Relaxed structures: ScTaV2Re2

Shear strain was applied to ScTaV2Re2 between [001] and [010]. The strain is the decrease of the right angle between them, in hundredths of a radian. Indices refer to the conventional cell of the ordered crystal (Imm2). On the cubic axes of the simpler crystal in which V and Re aren't told apart, [001] is of the type <100> and [010] is of the type <110>. Only the atoms relaxed in the strained cells.

ScTaV2Re2 (Imm2), +1.12% shear strain between [001] and [010], relaxed in PBEsol (GPAW):
{"group": "Cm", "cell": {"a": 8.816, "b": 5.087, "c": 5.153, "beta": 125.12}, "sites": [["Re", "2a", 0.3757, 0.5, 0.1257], ["Re", "2a", 0.3757, 0.5, 0.6256], ["Sc", "2a", 0.0003, 0.5, 0.5005], ["Ta", "2a", 0.2482, 0, 0.7485], ["V", "4b", 0.125, 0.2508, 0.1249]]}

ScTaV2Re2 (Imm2), +2.25% shear strain between [001] and [010], relaxed in PBEsol (GPAW):
{"group": "Cm", "cell": {"a": 8.769, "b": 5.087, "c": 5.153, "beta": 124.69}, "sites": [["Re", "2a", 0.3756, 0.5, 0.1255], ["Re", "2a", 0.3758, 0.5, 0.6255], ["Sc", "2a", 0.0003, 0.5, 0.5007], ["Ta", "2a", 0.2482, 0, 0.7487], ["V", "4b", 0.125, 0.2508, 0.1248]]}

ScTaV2Re2 (Imm2), +3.38% shear strain between [001] and [010], relaxed in PBEsol (GPAW):
{"group": "Cm", "cell": {"a": 8.722, "b": 5.087, "c": 5.154, "beta": 124.26}, "sites": [["Re", "2a", 0.1242, 0, 0.3746], ["Re", "2a", 0.1244, 0, 0.8746], ["Sc", "2a", 0.4997, 0, 0.4991], ["Ta", "2a", 0.2518, 0.5, 0.251], ["V", "4b", 0.375, 0.2492, 0.8754]]}
